Relaxed structures: Hf4GeC2P

In Hf4GeC2P, every Hf atom was replaced by Ti, Zr or Ta. Each began in the structure of Hf4GeC2P, and the atoms and the lattice relaxed within its symmetry.

Hf4GeC2P (P-6m2), relaxed in LAK (VASP):
{"group": "P-6m2", "cell": {"a": 3.381, "c": 12.763}, "sites": [["C", "2h", "1/3", "2/3", 0.262], ["Ge", "1e", "2/3", "1/3", 0], ["Hf", "2g", 0, 0, 0.1657], ["Hf", "2i", "2/3", "1/3", 0.3618], ["P", "1b", 0, 0, 0.5]]}

Hf4GeC2P (P-6m2), relaxed in r2SCAN-L (VASP):
{"group": "P-6m2", "cell": {"a": 3.363, "c": 12.674}, "sites": [["C", "2h", "1/3", "2/3", 0.2612], ["Ge", "1e", "2/3", "1/3", 0], ["Hf", "2g", 0, 0, 0.1647], ["Hf", "2i", "2/3", "1/3", 0.3614], ["P", "1b", 0, 0, 0.5]]}

Ti4GeC2P (P-6m2), relaxed in LAK (VASP):
{"group": "P-6m2", "cell": {"a": 3.167, "c": 12.225}, "sites": [["C", "2h", "1/3", "2/3", 0.2627], ["Ge", "1e", "2/3", "1/3", 0], ["P", "1b", 0, 0, 0.5], ["Ti", "2g", 0, 0, 0.1696], ["Ti", "2i", "2/3", "1/3", 0.3602]]}

Ti4GeC2P (P-6m2), relaxed in r2SCAN-L (VASP):
{"group": "P-6m2", "cell": {"a": 3.147, "c": 12.147}, "sites": [["C", "2h", "1/3", "2/3", 0.2622], ["Ge", "1e", "2/3", "1/3", 0], ["P", "1b", 0, 0, 0.5], ["Ti", "2g", 0, 0, 0.1696], ["Ti", "2i", "2/3", "1/3", 0.3596]]}

Zr4GeC2P (P-6m2), relaxed in PBEsol (our DFT code):
{"group": "P-6m2", "cell": {"a": 3.364, "c": 12.873}, "sites": [["C", "2h", "1/3", "2/3", 0.2608], ["Ge", "1e", "2/3", "1/3", 0], ["P", "1b", 0, 0, 0.5], ["Zr", "2g", 0, 0, 0.1648], ["Zr", "2i", "2/3", "1/3", 0.3615]]}

Zr4GeC2P (P-6m2), relaxed in LAK (VASP):
{"group": "P-6m2", "cell": {"a": 3.438, "c": 13.0}, "sites": [["C", "2h", "1/3", "2/3", 0.2616], ["Ge", "1e", "2/3", "1/3", 0], ["P", "1b", 0, 0, 0.5], ["Zr", "2g", 0, 0, 0.1652], ["Zr", "2i", "2/3", "1/3", 0.3622]]}

Ta4GeC2P (P-6m2), relaxed in PBEsol (our DFT code):
{"group": "P-6m2", "cell": {"a": 3.251, "c": 11.869}, "sites": [["C", "2h", "1/3", "2/3", 0.256], ["Ge", "1e", "2/3", "1/3", 0], ["P", "1b", 0, 0, 0.5], ["Ta", "2g", 0, 0, 0.1618], ["Ta", "2i", "2/3", "1/3", 0.355]]}

Ta4GeC2P (P-6m2), relaxed in LAK (VASP):
{"group": "P-6m2", "cell": {"a": 3.31, "c": 11.919}, "sites": [["C", "2h", "1/3", "2/3", 0.256], ["Ge", "1e", "2/3", "1/3", 0], ["P", "1b", 0, 0, 0.5], ["Ta", "2g", 0, 0, 0.1611], ["Ta", "2i", "2/3", "1/3", 0.3551]]}

Ta4GeC2P (P-6m2), relaxed in r2SCAN-L (VASP):
{"group": "P-6m2", "cell": {"a": 3.299, "c": 11.829}, "sites": [["C", "2h", "1/3", "2/3", 0.2555], ["Ge", "1e", "2/3", "1/3", 0], ["P", "1b", 0, 0, 0.5], ["Ta", "2g", 0, 0, 0.1606], ["Ta", "2i", "2/3", "1/3", 0.3547]]}

Ti4GeC2P (P-6m2), held on the lattice of Hf4GeC2P, relaxed in r2SCAN (our DFT code):
{"group": "P-6m2", "cell": {"a": 3.362, "c": 12.68}, "sites": [["C", "2h", "1/3", "2/3", 0.2669], ["Ge", "1e", "2/3", "1/3", 0], ["P", "1b", 0, 0, 0.5], ["Ti", "2g", 0, 0, 0.1804], ["Ti", "2i", "2/3", "1/3", 0.363]]}

Ti4GeC2P (P-6m2), held on the lattice of Hf4GeC2P, relaxed in PBEsol (our DFT code):
{"group": "P-6m2", "cell": {"a": 3.323, "c": 12.695}, "sites": [["C", "2h", "1/3", "2/3", 0.2677], ["Ge", "1e", "2/3", "1/3", 0], ["P", "1b", 0, 0, 0.5], ["Ti", "2g", 0, 0, 0.1813], ["Ti", "2i", "2/3", "1/3", 0.362]]}

Ti4GeC2P (P-6m2), held on the lattice of Hf4GeC2P, relaxed in LAK (VASP):
{"group": "P-6m2", "cell": {"a": 3.381, "c": 12.764}, "sites": [["C", "2h", "1/3", "2/3", 0.2674], ["Ge", "1e", "2/3", "1/3", 0], ["P", "1b", 0, 0, 0.5], ["Ti", "2g", 0, 0, 0.1803], ["Ti", "2i", "2/3", "1/3", 0.3635]]}

Ti4GeC2P (P-6m2), held on the lattice of Hf4GeC2P, relaxed in r2SCAN-L (VASP):
{"group": "P-6m2", "cell": {"a": 3.363, "c": 12.674}, "sites": [["C", "2h", "1/3", "2/3", 0.2672], ["Ge", "1e", "2/3", "1/3", 0], ["P", "1b", 0, 0, 0.5], ["Ti", "2g", 0, 0, 0.1807], ["Ti", "2i", "2/3", "1/3", 0.3634]]}
